Crystal record: Ti7TaC4 (R3m)

The starting structure is that of Ti2C (Fd-3m), with 1/8 of the Ti replaced by Ta in one ordered arrangement.

Our DFT code relaxed the cell in r2SCAN, with our DFT code's soft PAW datasets, plane waves to 500 eV, Gaussian smearing of 0.1 eV. A copy was also relaxed with the hybrid HSE06 (our DFT code), PBEsol (our DFT code) and the machine-learned potential MACE-MPA-0.

Computing times, on virtual CPUs of a shared AMD EPYC server
Method | k-points | One run
r2SCAN (our DFT code) | 6×6×6 | 56 s on 1 CPU
PBEsol (our DFT code) | 6×6×6 | 56 s on 1 CPU
TM (VASP) | 6×6×6 | not given
r2SCAN+SOC (our DFT code) | 6×6×6 | 2.6 min on 1 CPU
HSE06 (our DFT code) | 6×6×6 | 72 s on 6 CPUs
MACE-MPA-0 | n/a | under 1 s on 1 CPU
One run is the wall time to compute the 12-atom cell from scratch, at fixed geometry with those k-points, plus any analysis of its bands, orbitals and charges, which differs between methods.

The formation energy's elemental references include diamond-cubic C. HSE06 tends to make a metal's bands too wide and its moments too large, so a GGA is often nearer to measurement. The density of states is a broadened average over interpolated bands, and can be 20% or more from the value at the Fermi level itself.

Trigonal, R3m (No. 160, hexagonal axes), with a = 6.111 Å, c = 14.927 Å
C 9b (0.3322, 0.1661, 0.2925), 3a (0, 0, 0.1245)
Ti 9b (0.3185, 0.1592, 0.0404), 3a (0, 0, 0.3679), 9b (0.1583, 0.3165, 0.2100)
Ta 3a (0, 0, 0.8787)

At 0 K, r2SCAN finds no imaginary vibration in a supercell of 96 atoms.

Property | r2SCAN | HSE06 | PBEsol | MACE-MPA-0
Formation energy (eV/atom) | −0.774 | −0.786 | −0.707 | −0.669
Volume per atom (Å³) | 13.41 | 13.26 | 13.09 | 13.34
Bulk modulus (GPa) | n/a | 162 | 152 | 152
Density of states within 0.4 eV of E_F (states/eV per atom) | 0.54 | 0.35 | 0.57 | n/a
Shear modulus (GPa) | n/a | 75 | 72 | 60
Debye temperature from elasticity (K) | n/a | 501 | 490 | 449
Highest phonon at Γ (cm⁻¹) | n/a | 761 | 740 | 673

It has no band gap in r2SCAN, and the states at the Fermi level are mainly Ti d. It has none in HSE06 either. The tight-binding model GFN1-xTB disagrees on the volume per atom, giving 11.85 Å³.